Relaxed structures: Mo4Cr

One point defect at a time was put into Mo4Cr: Mo-on-Cr antisite; Mo vacancy. The perfect cell has 25 atoms. Its lattice was held, and the atoms relaxed.

A neutral Mo-on-Cr antisite in Mo4Cr (I4/m), 25-atom cell, relaxed in r2SCAN:
{"group": "I4/m", "cell": {"a": 6.923, "c": 15.491}, "sites": [["Cr", "4e", 0, 0, 0.2015], ["Cr", "4e", 0, 0, 0.4003], ["Mo", "2a", 0, 0, 0], ["Mo", "8h", 0.0982, 0.2948, 0.5], ["Mo", "16i", 0.0995, 0.2957, 0.3], ["Mo", "16i", 0.1016, 0.2989, 0.101]]}

A neutral Mo-on-Cr antisite in Mo4Cr (I4/m), 25-atom cell, relaxed in PBEsol:
{"group": "I4/m", "cell": {"a": 6.878, "c": 15.39}, "sites": [["Cr", "4e", 0, 0, 0.2015], ["Cr", "4e", 0, 0, 0.4002], ["Mo", "2a", 0, 0, 0], ["Mo", "8h", 0.0982, 0.295, 0.5], ["Mo", "16i", 0.0995, 0.2958, 0.2999], ["Mo", "16i", 0.1014, 0.299, 0.101]]}

A neutral Mo vacancy in Mo4Cr (I4/m), 25-atom cell, relaxed in r2SCAN:
24
Lattice="-6.9231 0 0 0 -6.9231 0 3.4615 -3.4615 7.7456" pbc="T T T"
Mo -1.458 -4.168 0
Mo -5.484 -2.82 0
Mo -2.776 -1.39 0
Cr -6.898 -0.001 0
Mo -4.889 -7.588 1.53
Mo -2.067 -6.237 1.537
Mo -6.218 -4.89 1.524
Cr -3.444 -3.436 1.581
Mo -0.682 -2.053 1.555
Cr -0.018 -6.916 3.065
Mo -4.154 -5.513 3.081
Mo -1.401 -4.161 3.09
Mo -5.505 -2.762 3.088
Mo -2.777 -1.421 3.09
Mo -0.693 -8.975 4.665
Mo 2.06 -7.623 4.656
Mo -2.043 -6.224 4.657
Mo 0.684 -4.883 4.656
Cr -3.479 -3.455 4.681
Mo -2.756 -8.352 6.221
Cr 0.018 -6.898 6.165
Mo -4.143 -5.515 6.19
Mo -1.427 -4.126 6.216
Mo 1.394 -2.775 6.208

A neutral Mo vacancy in Mo4Cr (I4/m), 25-atom cell, relaxed in PBEsol:
24
Lattice="-6.8778 0 0 0 -6.8778 0 3.4389 -3.4389 7.6948" pbc="T T T"
Cr -6.856 -6.877 0
Mo -1.441 -4.141 0
Mo -5.449 -2.797 0
Mo -2.759 -1.382 0
Mo -4.854 -7.536 1.518
Mo -2.06 -6.194 1.525
Mo -6.173 -4.857 1.513
Mo -0.677 -2.04 1.542
Cr -3.422 -3.418 1.564
Cr -0.018 -6.871 3.046
Mo -4.127 -5.479 3.064
Mo -1.391 -4.134 3.068
Mo -5.471 -2.746 3.068
Mo -2.759 -1.41 3.069
Mo -0.688 -8.918 4.631
Mo 2.048 -7.572 4.627
Mo -2.032 -6.185 4.627
Mo 0.679 -4.849 4.626
Cr -3.456 -3.432 4.649
Cr 0.017 -6.857 6.131
Mo 1.379 -9.633 6.17
Mo -2.734 -8.296 6.182
Mo -4.116 -5.479 6.153
Mo -1.415 -4.098 6.176
